Relaxed structures: Pt9Zn2In

One point defect at a time was put into Pt9Zn2In: Zn vacancy; Pt vacancy (site 1 of 4); Pt vacancy (site 2 of 4). The perfect cell has 24 atoms. Its lattice was held, and the atoms relaxed.

Pt9Zn2In (P4/mmm), relaxed in r2SCAN:
{"group": "P4/mmm", "cell": {"a": 3.933, "c": 11.828}, "sites": [["In", "1c", 0.5, 0.5, 0], ["Pt", "1a", 0, 0, 0], ["Pt", "2e", 0, 0.5, 0.5], ["Pt", "2g", 0, 0, 0.3374], ["Pt", "4i", 0, 0.5, 0.1753], ["Zn", "2h", 0.5, 0.5, 0.3377]]}

Pt9Zn2In (P4/mmm), relaxed in PBEsol:
{"group": "P4/mmm", "cell": {"a": 3.914, "c": 11.757}, "sites": [["In", "1c", 0.5, 0.5, 0], ["Pt", "1a", 0, 0, 0], ["Pt", "2e", 0, 0.5, 0.5], ["Pt", "2g", 0, 0, 0.3373], ["Pt", "4i", 0, 0.5, 0.1752], ["Zn", "2h", 0.5, 0.5, 0.3377]]}

A neutral Zn vacancy in Pt9Zn2In (P4/mmm), 24-atom cell, relaxed in r2SCAN:
{"group": "I4mm", "cell": {"a": 5.562, "c": 23.657}, "sites": [["In", "2a", 0, 0, 0.4989], ["In", "2a", 0, 0, 0.9992], ["Pt", "4b", 0, 0.5, 0.1695], ["Pt", "4b", 0, 0.5, 0.3313], ["Pt", "4b", 0, 0.5, 0.4992], ["Pt", "8c", 0.2493, 0.2493, 0.911], ["Pt", "8c", 0.2497, 0.2497, 0.7514], ["Pt", "8c", 0.2498, 0.2498, 0.5876], ["Zn", "2a", 0, 0, 0.1695], ["Zn", "2a", 0, 0, 0.3314], ["Zn", "2a", 0, 0, 0.6699]]}

A neutral Zn vacancy in Pt9Zn2In (P4/mmm), 24-atom cell, relaxed in PBEsol:
{"group": "I4mm", "cell": {"a": 5.535, "c": 23.515}, "sites": [["In", "2a", 0, 0, 0.4987], ["In", "2a", 0, 0, 0.9992], ["Pt", "4b", 0, 0.5, 0.1695], ["Pt", "4b", 0, 0.5, 0.3314], ["Pt", "4b", 0, 0.5, 0.4992], ["Pt", "8c", 0.249, 0.249, 0.9109], ["Pt", "8c", 0.2494, 0.2494, 0.7515], ["Pt", "8c", 0.2498, 0.2498, 0.5876], ["Zn", "2a", 0, 0, 0.1696], ["Zn", "2a", 0, 0, 0.3313], ["Zn", "2a", 0, 0, 0.6699]]}

A neutral Pt vacancy (site 1 of 4) in Pt9Zn2In (P4/mmm), 24-atom cell, relaxed in r2SCAN:
{"group": "I4/mmm", "cell": {"a": 5.562, "c": 23.657}, "sites": [["In", "4c", 0, 0.5, 0], ["Pt", "2b", 0, 0, 0.5], ["Pt", "4e", 0, 0, 0.1677], ["Pt", "4e", 0, 0, 0.3307], ["Pt", "8f", 0.25, 0.25, 0.25], ["Pt", "16m", 0.248, 0.248, 0.0867], ["Zn", "8g", 0, 0.5, 0.1682]]}

A neutral Pt vacancy (site 1 of 4) in Pt9Zn2In (P4/mmm), 24-atom cell, relaxed in PBEsol:
{"group": "I4/mmm", "cell": {"a": 5.535, "c": 23.515}, "sites": [["In", "4c", 0, 0.5, 0], ["Pt", "2b", 0, 0, 0.5], ["Pt", "4e", 0, 0, 0.1676], ["Pt", "4e", 0, 0, 0.3308], ["Pt", "8f", 0.25, 0.25, 0.25], ["Pt", "16m", 0.2482, 0.2482, 0.0868], ["Zn", "8g", 0, 0.5, 0.1683]]}

A neutral Pt vacancy (site 2 of 4) in Pt9Zn2In (P4/mmm), 24-atom cell, relaxed in r2SCAN:
{"group": "Fmmm", "cell": {"a": 7.866, "b": 7.866, "c": 23.657}, "sites": [["In", "8d", 0.25, 0, 0.25], ["Pt", "4a", 0, 0, 0], ["Pt", "8c", 0, 0.25, 0.25], ["Pt", "8e", 0.25, 0.25, 0], ["Pt", "8i", 0, 0, 0.1636], ["Pt", "8i", 0, 0, 0.339], ["Pt", "16j", 0.25, 0.25, 0.1611], ["Pt", "16m", 0, 0.2499, 0.4203], ["Zn", "16n", 0.2411, 0, 0.4215]]}

A neutral Pt vacancy (site 2 of 4) in Pt9Zn2In (P4/mmm), 24-atom cell, relaxed in PBEsol:
{"group": "Fmmm", "cell": {"a": 7.827, "b": 7.827, "c": 23.515}, "sites": [["In", "8d", 0.25, 0, 0.25], ["Pt", "4a", 0, 0, 0], ["Pt", "8c", 0, 0.25, 0.25], ["Pt", "8e", 0.25, 0.25, 0], ["Pt", "8i", 0, 0, 0.1632], ["Pt", "8i", 0, 0, 0.3388], ["Pt", "16j", 0.25, 0.25, 0.1613], ["Pt", "16m", 0, 0.2499, 0.4202], ["Zn", "16n", 0.2412, 0, 0.4215]]}
